Relaxed structures: La2NiGaO6

In La2NiGaO6, the spins of the Ni atoms were started parallel, alternating in sign from one plane of Ni to the next, or absent. Indices refer to the conventional cell of the ordered crystal (C2/m). The atoms, the lattice and the sizes of the moments relaxed in each state.

La2NiGaO6 (C2/m), spins ferromagnetic, relaxed in PBEsol (VASP):
{"group": "C2/m", "cell": {"a": 9.408, "b": 5.379, "c": 5.481, "beta": 124.66}, "sites": [["Ga", "2d", 0, 0.5, 0.5], ["La", "4i", 0.2476, 0.5, 0.2419], ["Ni", "2a", 0, 0, 0], ["O", "4i", 0.2469, 0.5, 0.677], ["O", "8j", 0.0396, 0.2474, 0.795]]}

La2NiGaO6 (C2/m), spins alternating (001) planes, relaxed in r2SCAN (VASP):
{"group": "C2/m", "cell": {"a": 9.487, "b": 5.392, "c": 5.476, "beta": 123.75}, "sites": [["Ga", "2d", 0, 0.5, 0.5], ["La", "4i", 0.2468, 0.5, 0.2404], ["Ni", "2a", 0, 0, 0], ["O", "4i", 0.2405, 0.5, 0.6705], ["O", "8j", 0.04, 0.2457, 0.7972]]}

La2NiGaO6 (C2/m), spins alternating (001) planes, relaxed in PBEsol (VASP):
{"group": "C2/m", "cell": {"a": 9.414, "b": 5.364, "c": 5.466, "beta": 123.96}, "sites": [["Ga", "2d", 0, 0.5, 0.5], ["La", "4i", 0.2465, 0.5, 0.2397], ["Ni", "2a", 0, 0, 0], ["O", "4i", 0.2429, 0.5, 0.6718], ["O", "8j", 0.0411, 0.246, 0.7985]]}

La2NiGaO6 (C2/m), spins alternating (010) planes, relaxed in r2SCAN (VASP):
{"group": "C2/m", "cell": {"a": 9.491, "b": 5.392, "c": 5.475, "beta": 123.68}, "sites": [["Ga", "2d", 0, 0.5, 0.5], ["La", "4i", 0.2468, 0.5, 0.2402], ["Ni", "2a", 0, 0, 0], ["O", "4i", 0.24, 0.5, 0.6693], ["O", "8j", 0.0404, 0.2455, 0.7978]]}

La2NiGaO6 (C2/m), spins alternating (010) planes, relaxed in PBEsol (VASP):
{"group": "C2/m", "cell": {"a": 9.419, "b": 5.36, "c": 5.464, "beta": 123.8}, "sites": [["Ga", "2d", 0, 0.5, 0.5], ["La", "4i", 0.2463, 0.5, 0.2392], ["Ni", "2a", 0, 0, 0], ["O", "4i", 0.2419, 0.5, 0.6703], ["O", "8j", 0.0416, 0.2456, 0.7995]]}

La2NiGaO6 (started in C2/m), spins alternating (110) planes, relaxed in r2SCAN (VASP):
{"group": "P-1", "cell": {"a": 5.392, "b": 5.456, "c": 5.476, "alpha": 61.12, "beta": 89.99, "gamma": 60.39}, "sites": [["Ga", "1f", 0.5, 0, 0.5], ["La", "2i", 0.2531, 0.4936, 0.7597], ["Ni", "1a", 0, 0, 0], ["O", "2i", 0.2057, 0.0797, 0.203], ["O", "2i", 0.2592, 0.4807, 0.3298], ["O", "2i", 0.2857, 0.9197, 0.7975]]}

La2NiGaO6 (started in C2/m), spins alternating (110) planes, relaxed in PBEsol (VASP):
{"group": "P-1", "cell": {"a": 5.364, "b": 5.415, "c": 5.464, "alpha": 119.01, "beta": 90.05, "gamma": 119.58}, "sites": [["Ga", "1f", 0.5, 0, 0.5], ["La", "2i", 0.2534, 0.5068, 0.7603], ["Ni", "1a", 0, 0, 0], ["O", "2i", 0.203, 0.9168, 0.2021], ["O", "2i", 0.2582, 0.5148, 0.3283], ["O", "2i", 0.2877, 0.0813, 0.7992]]}

La2NiGaO6 (C2/m), no spin, relaxed in r2SCAN (VASP):
{"group": "C2/m", "cell": {"a": 9.45, "b": 5.438, "c": 5.508, "beta": 125.53}, "sites": [["Ga", "2d", 0, 0.5, 0.5], ["La", "4i", 0.2493, 0.5, 0.2456], ["Ni", "2a", 0, 0, 0], ["O", "4i", 0.2475, 0, 0.3099], ["O", "8j", 0.0336, 0.2486, 0.786]]}

La2NiGaO6 (C2/m), no spin, relaxed in PBEsol (VASP):
{"group": "C2/m", "cell": {"a": 9.401, "b": 5.402, "c": 5.494, "beta": 125.57}, "sites": [["Ga", "2d", 0, 0.5, 0.5], ["La", "4i", 0.249, 0.5, 0.245], ["Ni", "2a", 0, 0, 0], ["O", "4i", 0.247, 0, 0.312], ["O", "8j", 0.0352, 0.2483, 0.7882]]}
